Relaxed structures: Ni2InBi

In Ni2InBi, one Bi atom in 9 (site 1 of 2) was replaced by Ge, Sn or Sb. All runs used one cell of 36 atoms, in which the atoms and the lattice relaxed.

Ni2InBi (P-6m2), relaxed in r2SCAN:
{"group": "P-6m2", "cell": {"a": 5.358, "c": 8.668}, "sites": [["Bi", "1c", "1/3", "2/3", 0], ["Bi", "2g", 0, 0, 0.3098], ["In", "1d", "1/3", "2/3", 0.5], ["In", "1e", "2/3", "1/3", 0], ["In", "1f", "2/3", "1/3", 0.5], ["Ni", "6n", 0.5017, 0.0033, 0.2518]]}

Ni2InBi (P-6m2), relaxed in PBEsol:
{"group": "P-6m2", "cell": {"a": 5.323, "c": 8.634}, "sites": [["Bi", "1e", "2/3", "1/3", 0], ["Bi", "2g", 0, 0, 0.3097], ["In", "1c", "1/3", "2/3", 0], ["In", "1d", "1/3", "2/3", 0.5], ["In", "1f", "2/3", "1/3", 0.5], ["Ni", "6n", 0.0034, 0.5017, 0.2512]]}

Ge substituting for Bi (site 1 of 2) in Ni2InBi (P-6m2), 1 in 9, relaxed in r2SCAN:
{"group": "P-62m", "cell": {"a": 9.266, "c": 8.547}, "sites": [["Bi", "2c", "1/3", "2/3", 0], ["Bi", "6i", 0, 0.3334, 0.3064], ["Ge", "1a", 0, 0, 0], ["In", "1b", 0, 0, 0.5], ["In", "2d", "1/3", "2/3", 0.5], ["In", "3f", 0, 0.6758, 0], ["In", "3g", 0, 0.6719, 0.5], ["Ni", "6i", 0, 0.8404, 0.2399], ["Ni", "12l", 0.1646, 0.6686, 0.2509]]}

Ge substituting for Bi (site 1 of 2) in Ni2InBi (P-6m2), 1 in 9, relaxed in PBEsol:
{"group": "P-62m", "cell": {"a": 9.203, "c": 8.522}, "sites": [["Bi", "2c", "1/3", "2/3", 0], ["Bi", "6i", 0, 0.3334, 0.3066], ["Ge", "1a", 0, 0, 0], ["In", "1b", 0, 0, 0.5], ["In", "2d", "1/3", "2/3", 0.5], ["In", "3f", 0, 0.6752, 0], ["In", "3g", 0, 0.6718, 0.5], ["Ni", "6i", 0, 0.84, 0.2394], ["Ni", "12l", 0.1645, 0.6684, 0.2504]]}

Sn substituting for Bi (site 1 of 2) in Ni2InBi (P-6m2), 1 in 9, relaxed in r2SCAN:
{"group": "P-62m", "cell": {"a": 9.271, "c": 8.624}, "sites": [["Bi", "2c", "1/3", "2/3", 0], ["Bi", "6i", 0, 0.6669, 0.3082], ["In", "1b", 0, 0, 0.5], ["In", "2d", "1/3", "2/3", 0.5], ["In", "3f", 0, 0.3278, 0], ["In", "3g", 0, 0.3313, 0.5], ["Ni", "6i", 0, 0.1651, 0.2476], ["Ni", "12l", 0.1647, 0.4978, 0.2515], ["Sn", "1a", 0, 0, 0]]}

Sn substituting for Bi (site 1 of 2) in Ni2InBi (P-6m2), 1 in 9, relaxed in PBEsol:
{"group": "P-62m", "cell": {"a": 9.209, "c": 8.596}, "sites": [["Bi", "2c", "1/3", "2/3", 0], ["Bi", "6i", 0, 0.3332, 0.3084], ["In", "1b", 0, 0, 0.5], ["In", "2d", "1/3", "2/3", 0.5], ["In", "3f", 0, 0.6719, 0], ["In", "3g", 0, 0.6686, 0.5], ["Ni", "6i", 0, 0.8348, 0.2472], ["Ni", "12l", 0.1647, 0.667, 0.2509], ["Sn", "1a", 0, 0, 0]]}

Sb substituting for Bi (site 1 of 2) in Ni2InBi (P-6m2), 1 in 9, relaxed in r2SCAN:
{"group": "P-62m", "cell": {"a": 9.274, "c": 8.62}, "sites": [["Bi", "2c", "1/3", "2/3", 0], ["Bi", "6i", 0, 0.6664, 0.309], ["In", "1b", 0, 0, 0.5], ["In", "2d", "1/3", "2/3", 0.5], ["In", "3f", 0, 0.3304, 0], ["In", "3g", 0, 0.3309, 0.5], ["Ni", "6i", 0, 0.1647, 0.2465], ["Ni", "12l", 0.165, 0.4973, 0.2517], ["Sb", "1a", 0, 0, 0]]}

Sb substituting for Bi (site 1 of 2) in Ni2InBi (P-6m2), 1 in 9, relaxed in PBEsol:
{"group": "P-62m", "cell": {"a": 9.213, "c": 8.59}, "sites": [["Bi", "2c", "1/3", "2/3", 0], ["Bi", "6i", 0, 0.6664, 0.3092], ["In", "1b", 0, 0, 0.5], ["In", "2d", "1/3", "2/3", 0.5], ["In", "3f", 0, 0.3306, 0], ["In", "3g", 0, 0.3309, 0.5], ["Ni", "6i", 0, 0.1649, 0.2457], ["Ni", "12l", 0.1649, 0.4973, 0.251], ["Sb", "1a", 0, 0, 0]]}
